Computed properties of OsIrSe4 (P2/m)

This crystal was derived from RuIrSe4 (P2/m; itself made from IrTe2 by substitution) by replacing Ru by Os.

We optimised the atoms and lattice with plane-wave rVV10 in our DFT code, keeping the symmetry.

Computing times, on virtual CPUs of a shared Intel Xeon (Granite Rapids) server
Method | k-points | One run
rVV10 (our DFT code) | 7×11×6 | 2.6 min on 2 CPUs
LAK (VASP) | 7×11×6 | not given
One run is the wall time to compute the 6-atom cell from scratch, at fixed geometry with those k-points, plus any analysis of its bands, orbitals and charges, which differs between methods.

A machine-learned potential finds that this structure, once disturbed, distorts and gains at least 111 meV per atom. The density of states is a broadened average over interpolated bands, and can be 20% or more from the value at the Fermi level itself. The geometry comes from the rVV10 functional, which tends to make lattice constants too large, by up to about 3%.

The crystal is monoclinic (P2/m). Its primitive cell in extended XYZ format, in Å:
6
Lattice="5.3108 0 -0.0022 0 3.6943 0 -0.0022 0 6.4887" pbc="T T T"
Se 3.964 1.847 5.381
Se 1.356 0 4.338
Se 3.952 0 2.148
Se 1.345 1.847 1.106
Os -0.001 1.847 3.244
Ir 0 0 0

Formation energy (eV/atom): rVV10 gives −0.055
Volume per atom (Å³): rVV10 gives 21.22
Density of states at E_F (states/eV per atom): rVV10 gives 1.00

It has no band gap in rVV10, and the states at the Fermi level are mainly Se p and Os d.